Crystal record: Co9ZnGa2 (P4/mmm)

This crystal was built from Cu9ZnGa2 (P4/mmm) by replacing Cu by Co.

How was it computed?
We optimised the atoms and lattice with plane-wave PBEsol in GPAW, keeping the symmetry. For comparison we relaxed it with the machine-learned potential PET-OMat-S.

Computing times, on virtual CPUs of a shared Intel Xeon server
Method | k-points | One run
PBEsol (GPAW) | 9×9×3 | 2.6 min on 8 CPUs
PET-OMat-S | n/a | under 1 s on 1 CPU
PBEsol+DMFT (w2dynamics) | 10×10×4 | not given
One run is the wall time to compute the 12-atom cell from scratch, at fixed geometry with those k-points, plus any analysis of its bands, orbitals and charges, which differs between methods. DMFT's k-points and times are for primitive cells, which can have fewer atoms, and one run covers its bands and all the iterations of its loop.

Optical values are for the mean permittivity over polarisations, from direct transitions, broadened by 0.1 eV or more, and lack excitons, local fields and phonons. They have a k-mesh of their own (14×14×4), which can leave them a few per cent off. Free electrons have Gaussian fillings of 0.2 eV here, and an assumed damping of 0.1 eV. In tests on known metals, the reflectance of orange or red light was typically 5 points off, but up to 30 in coloured ones such as copper and gold. In tests on known crystals, the index and extinction at 193 nm were typically 0.1 off, and at times 0.6. The density of states is a broadened average over interpolated bands, and can be 20% or more from the value at the Fermi level itself. The spins were started parallel, and another order may lie lower.

Where are the atoms?
The crystal is tetragonal (P4/mmm). Its primitive cell in extended XYZ format, in Å:
12
Lattice="3.5493 0 0 0 3.5493 0 0 0 10.6304" pbc="T T T"
Co 0 0 0
Co 0 1.775 5.315
Co 1.775 0 5.315
Co 0 0 3.546
Co 0 0 7.084
Co 0 1.775 1.753
Co 0 1.775 8.877
Co 1.775 0 1.753
Co 1.775 0 8.877
Zn 1.775 1.775 0
Ga 1.775 1.775 3.54
Ga 1.775 1.775 7.09

What does the calculation predict?
Formation energy (eV/atom): PBEsol gives −0.018, PET-OMat-S gives −0.008
Spin moment per atom (μB): PBEsol gives 1.05
Volume per atom (Å³): PBEsol gives 11.16, PET-OMat-S gives 11.59
Reflectance at 589 nm (%): PBEsol gives 63.8
Refractive index at 589 nm: PBEsol gives 2.43
Extinction coefficient at 193 nm: PBEsol gives 1.91
Bulk modulus (GPa): PET-OMat-S gives 173
Density of states within 0.4 eV of E_F (states/eV per atom): PBEsol gives 1.43

It has no band gap in PBEsol, and the states at the Fermi level are mainly Co d. Dynamical mean-field theory (PBEsol+DMFT in w2dynamics; U = 7.3 eV and J = 0.88 eV on Co d) describes the paramagnet at 600 K. Such results depend on U and J. The paramagnet is a metal whose quasiparticles are damped, so its mass enhancement is rough. It has a mass enhancement of 2.5 and unscreened d moments of up to 0.9 μB.

What is known of its stability?
At 0 K, PET-OMat-S finds no imaginary vibration in a supercell of 48 atoms.